Relaxed structures: AgAl

In AgAl, every Ag atom was replaced by Co, Ru or Rh. Each began in the structure of AgAl, and the atoms and the lattice relaxed within its symmetry.

AgAl (P4/mmm), relaxed in r2SCAN (our DFT code):
{"group": "P4/mmm", "cell": {"a": 2.879, "c": 3.974}, "sites": [["Ag", "1a", 0, 0, 0], ["Al", "1d", 0.5, 0.5, 0.5]]}

AgAl (P4/mmm), relaxed in PBEsol (our DFT code):
{"group": "P4/mmm", "cell": {"a": 2.881, "c": 3.911}, "sites": [["Ag", "1a", 0, 0, 0], ["Al", "1d", 0.5, 0.5, 0.5]]}

AgAl (P4/mmm), relaxed in LDA (VASP):
{"group": "P4/mmm", "cell": {"a": 2.857, "c": 3.864}, "sites": [["Ag", "1a", 0, 0, 0], ["Al", "1d", 0.5, 0.5, 0.5]]}

AgAl (P4/mmm), relaxed in MS0 (VASP):
{"group": "P4/mmm", "cell": {"a": 2.918, "c": 3.802}, "sites": [["Ag", "1a", 0, 0, 0], ["Al", "1d", 0.5, 0.5, 0.5]]}

AgAl (P4/mmm), relaxed in LAK (VASP):
{"group": "P4/mmm", "cell": {"a": 2.898, "c": 4.179}, "sites": [["Ag", "1a", 0, 0, 0], ["Al", "1d", 0.5, 0.5, 0.5]]}

CoAl (P4/mmm), relaxed in r2SCAN (our DFT code):
{"group": "P4/mmm", "cell": {"a": 2.822, "c": 2.826}, "sites": [["Al", "1d", 0.5, 0.5, 0.5], ["Co", "1a", 0, 0, 0]]}

CoAl (started in P4/mmm), relaxed in PBEsol (our DFT code):
{"group": "Pm-3m", "cell": {"a": 2.823}, "sites": [["Al", "1b", 0.5, 0.5, 0.5], ["Co", "1a", 0, 0, 0]]}

CoAl (P4/mmm), relaxed in MS0 (VASP):
{"group": "P4/mmm", "cell": {"a": 2.82, "c": 2.822}, "sites": [["Al", "1d", 0.5, 0.5, 0.5], ["Co", "1a", 0, 0, 0]]}

RuAl (P4/mmm), relaxed in MS0 (VASP):
{"group": "P4/mmm", "cell": {"a": 2.975, "c": 2.986}, "sites": [["Al", "1d", 0.5, 0.5, 0.5], ["Ru", "1a", 0, 0, 0]]}

RhAl (P4/mmm), relaxed in MS0 (VASP):
{"group": "P4/mmm", "cell": {"a": 2.971, "c": 2.974}, "sites": [["Al", "1d", 0.5, 0.5, 0.5], ["Rh", "1a", 0, 0, 0]]}

RhAl (P4/mmm), relaxed in LAK (VASP):
{"group": "P4/mmm", "cell": {"a": 3.005, "c": 3.008}, "sites": [["Al", "1d", 0.5, 0.5, 0.5], ["Rh", "1a", 0, 0, 0]]}

RhAl (P4/mmm), held on the lattice of AgAl, relaxed in r2SCAN (our DFT code):
{"group": "P4/mmm", "cell": {"a": 2.879, "c": 3.975}, "sites": [["Al", "1d", 0.5, 0.5, 0.5], ["Rh", "1a", 0, 0, 0]]}

RhAl (P4/mmm), held on the lattice of AgAl, relaxed in PBEsol (our DFT code):
{"group": "P4/mmm", "cell": {"a": 2.881, "c": 3.911}, "sites": [["Al", "1d", 0.5, 0.5, 0.5], ["Rh", "1a", 0, 0, 0]]}

RhAl (P4/mmm), held on the lattice of AgAl, relaxed in LDA (VASP):
{"group": "P4/mmm", "cell": {"a": 2.858, "c": 3.864}, "sites": [["Al", "1d", 0.5, 0.5, 0.5], ["Rh", "1a", 0, 0, 0]]}

RhAl (P4/mmm), held on the lattice of AgAl, relaxed in MS0 (VASP):
{"group": "P4/mmm", "cell": {"a": 2.918, "c": 3.803}, "sites": [["Al", "1d", 0.5, 0.5, 0.5], ["Rh", "1a", 0, 0, 0]]}
